Tetragonal FeNiPt6 from first principles

This crystal was built from FeIrPt6 (I4/mmm) by replacing Ir by Ni.

Method
r2SCAN: meta-GGA DFT (VASP), gave the structure
PBEsol: plane-wave DFT (VASP), relaxed for itself
SevenNet-0: machine-learned potential, relaxed for itself
rMS-RPBEl: meta-GGA DFT (VASP), at the r2SCAN geometry

Computing times, on virtual CPUs of a shared Intel Xeon server
Method | k-points | One run
r2SCAN (VASP) | 9×9×9 | not given
r2SCAN (GPAW) | 9×9×9 | 29 min on 8 CPUs
PBEsol (VASP) | 9×9×9 | not given
rMS-RPBEl (VASP) | 9×9×9 | not given
SevenNet-0 | n/a | under 1 s on 1 CPU
PBEsol+DMFT (w2dynamics) | 10×10×10 | not given
One run is the wall time to compute the 8-atom cell from scratch, at fixed geometry with those k-points, plus any analysis of its bands, orbitals and charges, which differs between methods. DMFT's k-points and times are for primitive cells, which can have fewer atoms, and one run covers its bands and all the iterations of its loop.

r2SCAN tends to overstate a metal's moments. rMS-RPBEl is a regularised meta-GGA “made simple”, meant for molecules on metals. The density of states is a broadened average over interpolated bands, and can be 20% or more from the value at the Fermi level itself. Bulk FeNiPt6 was computed with parallel spins. At its relaxed geometry under PBEsol, one antiparallel start ends within 15 meV per magnetic atom, so the true order is left open.

Structure
The crystal is tetragonal (I4/mmm). Its primitive cell in POSCAR format:
FeNiPt6
1.0
0 -3.8872 0
-3.8872 0 0
1.9436 -1.9436 -7.6479
Fe Ni Pt
1 1 6
Direct
0 0 0
0.5 0.5 0
0.2522 0.7478 0.4955
0.7478 0.2522 0.5045
0.6151 0.8849 0.7698
0.3849 0.1151 0.2302
0.1151 0.3849 0.7698
0.8849 0.6151 0.2302

Properties
Property | r2SCAN | PBEsol | SevenNet-0 | rMS-RPBEl
Formation energy (eV/atom) | −0.199 | −0.123 | 0.033 | n/a
Spin moment per atom (μB) | 0.81 | 0.72 | n/a | 0.78
Volume per atom (Å³) | 14.45 | 14.10 | 14.50 | n/a
Bulk modulus (GPa) | n/a | n/a | 156 | n/a
Density of states at E_F (states/eV per atom) | 0.63 | 1.00 | n/a | 0.79

It has no band gap in r2SCAN, and the states at the Fermi level are mainly Pt d. Dynamical mean-field theory (PBEsol+DMFT in w2dynamics; U = 6.6 eV and J = 0.82 eV on Fe d; U = 8.5 eV and J = 0.93 eV on Ni d) describes the paramagnet at 600 K. Such results depend on U and J. The paramagnet is a metal whose carriers scatter off the localised d electrons of Fe, so no mass enhancement is given. It has unscreened d moments of up to 2.9 μB.

Experiment
A sample of this composition has been made, with a cell that fits Pm-3m (Stevens et al., 1978).

Stability
At 0 K, SevenNet-0 finds a vibration that is very soft or unstable.